Relaxed structures: Cs2SnPbCl6

Biaxial strain was applied to Cs2SnPbCl6 in the (001) plane. Positive strain is tensile. The atoms and the rest of the lattice relaxed, so that the only stress is the imposed one.

Cs2SnPbCl6 (P4/mmm), unstable to distortion according to a learned potential, relaxed in optB88-vdW (VASP):
{"group": "P4/mmm", "cell": {"a": 5.609, "c": 11.207}, "sites": [["Cl", "2e", 0, 0.5, 0.5], ["Cl", "2f", 0, 0.5, 0], ["Cl", "2g", 0, 0, 0.247], ["Cs", "2h", 0.5, 0.5, 0.2471], ["Pb", "1b", 0, 0, 0.5], ["Sn", "1a", 0, 0, 0]]}

Cs2SnPbCl6 (P4/mmm), unstable to distortion according to a learned potential, relaxed in PBE (SIESTA):
{"group": "P4/mmm", "cell": {"a": 5.638, "c": 11.266}, "sites": [["Cl", "2e", 0, 0.5, 0.5], ["Cl", "2f", 0, 0.5, 0], ["Cl", "2g", 0, 0, 0.2466], ["Cs", "2h", 0.5, 0.5, 0.2465], ["Pb", "1b", 0, 0, 0.5], ["Sn", "1a", 0, 0, 0]]}

Cs2SnPbCl6 (P4/mmm), -2% biaxial strain in the (001) plane, relaxed in PBEsol (GPAW):
{"group": "P4/mmm", "cell": {"a": 5.457, "c": 11.195}, "sites": [["Cl", "2e", 0, 0.5, 0.5], ["Cl", "2f", 0, 0.5, 0], ["Cl", "2g", 0, 0, 0.2466], ["Cs", "2h", 0.5, 0.5, 0.2467], ["Pb", "1b", 0, 0, 0.5], ["Sn", "1a", 0, 0, 0]]}

Cs2SnPbCl6 (P4/mmm), -2% biaxial strain in the (001) plane, relaxed in PBE (SIESTA):
{"group": "P4/mmm", "cell": {"a": 5.525, "c": 11.341}, "sites": [["Cl", "2e", 0, 0.5, 0.5], ["Cl", "2f", 0, 0.5, 0], ["Cl", "2g", 0, 0, 0.2467], ["Cs", "2h", 0.5, 0.5, 0.2469], ["Pb", "1b", 0, 0, 0.5], ["Sn", "1a", 0, 0, 0]]}

Cs2SnPbCl6 (P4/mmm), -1% biaxial strain in the (001) plane, relaxed in PBEsol (GPAW):
{"group": "P4/mmm", "cell": {"a": 5.512, "c": 11.16}, "sites": [["Cl", "2e", 0, 0.5, 0.5], ["Cl", "2f", 0, 0.5, 0], ["Cl", "2g", 0, 0, 0.2466], ["Cs", "2h", 0.5, 0.5, 0.2464], ["Pb", "1b", 0, 0, 0.5], ["Sn", "1a", 0, 0, 0]]}

Cs2SnPbCl6 (P4/mmm), -1% biaxial strain in the (001) plane, relaxed in PBE (SIESTA):
{"group": "P4/mmm", "cell": {"a": 5.581, "c": 11.302}, "sites": [["Cl", "2e", 0, 0.5, 0.5], ["Cl", "2f", 0, 0.5, 0], ["Cl", "2g", 0, 0, 0.2467], ["Cs", "2h", 0.5, 0.5, 0.2466], ["Pb", "1b", 0, 0, 0.5], ["Sn", "1a", 0, 0, 0]]}

Cs2SnPbCl6 (P4/mmm), +1% biaxial strain in the (001) plane, relaxed in PBEsol (GPAW):
{"group": "P4/mmm", "cell": {"a": 5.624, "c": 11.094}, "sites": [["Cl", "2e", 0, 0.5, 0.5], ["Cl", "2f", 0, 0.5, 0], ["Cl", "2g", 0, 0, 0.2465], ["Cs", "2h", 0.5, 0.5, 0.2458], ["Pb", "1b", 0, 0, 0.5], ["Sn", "1a", 0, 0, 0]]}

Cs2SnPbCl6 (P4/mmm), +1% biaxial strain in the (001) plane, relaxed in PBE (SIESTA):
{"group": "P4/mmm", "cell": {"a": 5.694, "c": 11.229}, "sites": [["Cl", "2e", 0, 0.5, 0.5], ["Cl", "2f", 0, 0.5, 0], ["Cl", "2g", 0, 0, 0.2466], ["Cs", "2h", 0.5, 0.5, 0.2466], ["Pb", "1b", 0, 0, 0.5], ["Sn", "1a", 0, 0, 0]]}

Cs2SnPbCl6 (P4/mmm), +2% biaxial strain in the (001) plane, relaxed in PBEsol (GPAW):
{"group": "P4/mmm", "cell": {"a": 5.679, "c": 11.064}, "sites": [["Cl", "2e", 0, 0.5, 0.5], ["Cl", "2f", 0, 0.5, 0], ["Cl", "2g", 0, 0, 0.2465], ["Cs", "2h", 0.5, 0.5, 0.2456], ["Pb", "1b", 0, 0, 0.5], ["Sn", "1a", 0, 0, 0]]}

Cs2SnPbCl6 (P4/mmm), +2% biaxial strain in the (001) plane, relaxed in optB88-vdW (VASP):
{"group": "P4/mmm", "cell": {"a": 5.721, "c": 11.141}, "sites": [["Cl", "2e", 0, 0.5, 0.5], ["Cl", "2f", 0, 0.5, 0], ["Cl", "2g", 0, 0, 0.2469], ["Cs", "2h", 0.5, 0.5, 0.2466], ["Pb", "1b", 0, 0, 0.5], ["Sn", "1a", 0, 0, 0]]}

Cs2SnPbCl6 (P4/mmm), +2% biaxial strain in the (001) plane, relaxed in PBE (SIESTA):
{"group": "P4/mmm", "cell": {"a": 5.75, "c": 11.192}, "sites": [["Cl", "2e", 0, 0.5, 0.5], ["Cl", "2f", 0, 0.5, 0], ["Cl", "2g", 0, 0, 0.2466], ["Cs", "2h", 0.5, 0.5, 0.2462], ["Pb", "1b", 0, 0, 0.5], ["Sn", "1a", 0, 0, 0]]}

Cs2SnPbCl6 (P4/mmm), +2% biaxial strain in the (001) plane, other dimensions held, relaxed in PBEsol (GPAW):
{"group": "P4/mmm", "cell": {"a": 5.679, "c": 11.126}, "sites": [["Cl", "2e", 0, 0.5, 0.5], ["Cl", "2f", 0, 0.5, 0], ["Cl", "2g", 0, 0, 0.2465], ["Cs", "2h", 0.5, 0.5, 0.2456], ["Pb", "1b", 0, 0, 0.5], ["Sn", "1a", 0, 0, 0]]}

Cs2SnPbCl6 (P4/mmm), +2% biaxial strain in the (001) plane, other dimensions held, relaxed in PBE (SIESTA):
{"group": "P4/mmm", "cell": {"a": 5.75, "c": 11.266}, "sites": [["Cl", "2e", 0, 0.5, 0.5], ["Cl", "2f", 0, 0.5, 0], ["Cl", "2g", 0, 0, 0.2466], ["Cs", "2h", 0.5, 0.5, 0.2461], ["Pb", "1b", 0, 0, 0.5], ["Sn", "1a", 0, 0, 0]]}
